Relaxed structures: Ru7Ir3

The amount of Fe in Ru7Ir3 was varied, by putting it in place of one Ru atom (site 4 of 4) in cells of 30 and 10 atoms. In each cell the atoms and the lattice relaxed.

Fe substituting for Ru (site 4 of 4) in Ru7Ir3 (P-6m2), 4.76% Fe, spin-polarized, relaxed in r2SCAN:
{"group": "P31m", "cell": {"a": 4.693, "c": 21.515}, "sites": [["Fe", "1a", 0, 0, 0.2964], ["Ir", "1a", 0, 0, 0.4993], ["Ir", "2b", "1/3", "2/3", 0.4998], ["Ir", "3c", 0, 0.6665, 0.6037], ["Ir", "3c", 0, 0.6697, 0.3955], ["Ru", "1a", 0, 0, 0.0998], ["Ru", "1a", 0, 0, 0.7044], ["Ru", "1a", 0, 0, 0.9017], ["Ru", "2b", "1/3", "2/3", 0.0987], ["Ru", "2b", "1/3", "2/3", 0.2959], ["Ru", "2b", "1/3", "2/3", 0.7041], ["Ru", "2b", "1/3", "2/3", 0.9011], ["Ru", "3c", 0, 0.6663, 0.0004], ["Ru", "3c", 0, 0.6668, 0.802], ["Ru", "3c", 0, 0.6683, 0.198]]}

Fe substituting for Ru (site 4 of 4) in Ru7Ir3 (P-6m2), 4.76% Fe, spin-polarized, relaxed in PBEsol:
{"group": "P31m", "cell": {"a": 4.67, "c": 21.398}, "sites": [["Fe", "1a", 0, 0, 0.7037], ["Ir", "1a", 0, 0, 0.5009], ["Ir", "2b", "1/3", "2/3", 0.5011], ["Ir", "3c", 0, 0.3289, 0.6052], ["Ir", "3c", 0, 0.3338, 0.3968], ["Ru", "1a", 0, 0, 0.0983], ["Ru", "1a", 0, 0, 0.296], ["Ru", "1a", 0, 0, 0.9001], ["Ru", "2b", "1/3", "2/3", 0.0986], ["Ru", "2b", "1/3", "2/3", 0.2962], ["Ru", "2b", "1/3", "2/3", 0.7042], ["Ru", "2b", "1/3", "2/3", 0.9003], ["Ru", "3c", 0, 0.3294, 0.8009], ["Ru", "3c", 0, 0.3332, 0.1979], ["Ru", "3c", 0, 0.3336, 0.9993]]}

Fe substituting for Ru (site 4 of 4) in Ru7Ir3 (P-6m2), 14.3% Fe, spin-polarized, relaxed in r2SCAN:
10
Lattice="2.7068 0 0 -1.3534 2.3442 0 0 0 21.4784" pbc="T T T"
Ru 1.353 0.781 0.022
Ru 0 1.563 2.146
Ru 1.353 0.781 4.237
Fe 0 1.563 6.383
Ir 1.353 0.781 8.486
Ir 0 1.563 10.723
Ir 1.353 0.781 12.956
Ru 0 1.563 15.118
Ru 1.353 0.781 17.224
Ru 0 1.563 19.357

Fe substituting for Ru (site 4 of 4) in Ru7Ir3 (P-6m2), 14.3% Fe, spin-polarized, relaxed in PBEsol:
10
Lattice="2.6909 0 0 -1.3454 2.3304 0 0 0 21.2239" pbc="T T T"
Ru 1.345 0.777 0.056
Ru 0 1.554 2.177
Ru 1.345 0.777 4.3
Fe 0 1.554 6.29
Ir 1.345 0.777 8.299
Ir 0 1.554 10.531
Ir 1.345 0.777 12.76
Ru 0 1.554 14.918
Ru 1.345 0.777 17.024
Ru 0 1.554 19.153

Fe substituting for Ru (site 4 of 4) in Ru7Ir3 (P-6m2), 14.3% Fe, spin-polarized, relaxed in HSE06:
10
Lattice="2.697 0 0 -1.3485 2.3356 0 0 0 21.3628" pbc="T T T"
Ru 1.348 0.779 0.011
Ru 0 1.557 2.118
Ru 1.348 0.779 4.175
Fe 0 1.557 6.337
Ir 1.348 0.779 8.434
Ir 0 1.557 10.674
Ir 1.348 0.779 12.915
Ru 0 1.557 15.073
Ru 1.348 0.779 17.142
Ru 0 1.557 19.253
